Pb3C2Sn (C2221)

Pb3C2Sn was derived from Si3C2Ge (C2221; itself made from SiC by substitution) by replacing Si by Pb, then replacing Ge by Sn.

We optimised the atoms and lattice with plane-wave PBE in GPAW, keeping the symmetry. For comparison we relaxed it with the machine-learned potential PET-OMat-S.

Computing times, on virtual CPUs of a shared server
Method | k-points | One run
PBE (GPAW) | 6×6×6 | 4 min on 8 CPUs
PET-OMat-S | n/a | under 1 s on 1 CPU
One run is the wall time to compute the 12-atom cell from scratch, at fixed geometry with those k-points, plus any analysis of its bands, orbitals and charges, which differs between methods.

The density of states is a broadened average over interpolated bands, and can be 20% or more from the value at the Fermi level itself. The formation energy's elemental references include diamond-cubic C.

Orthorhombic, C2221 (No. 20), with a = 6.010 Å, b = 16.982 Å, c = 5.871 Å
C 4b (0, 0.2555, 1/4), 4b (0, 0.5893, 1/4)
Pb 4a (0.675, 0, 0), 8c (0.274, 0.1787, 0.045)
Sn 4b (0, 0.0877, 3/4)

Method | Formation energy (eV/atom) | Volume per atom (Å³) | Bulk modulus (GPa) | Density of states within 0.4 eV of E_F (states/eV per atom)
PBE | 1.175 | 24.97 | n/a | 0.29
PET-OMat-S | 1.186 | 25.28 | 54 | n/a

It has no band gap in PBE, and the states at the Fermi level are mainly C p, Pb p and Sn p.

At 0 K, PET-OMat-S finds no imaginary vibration in a supercell of 24 atoms. In PBE it is unstable against its elements.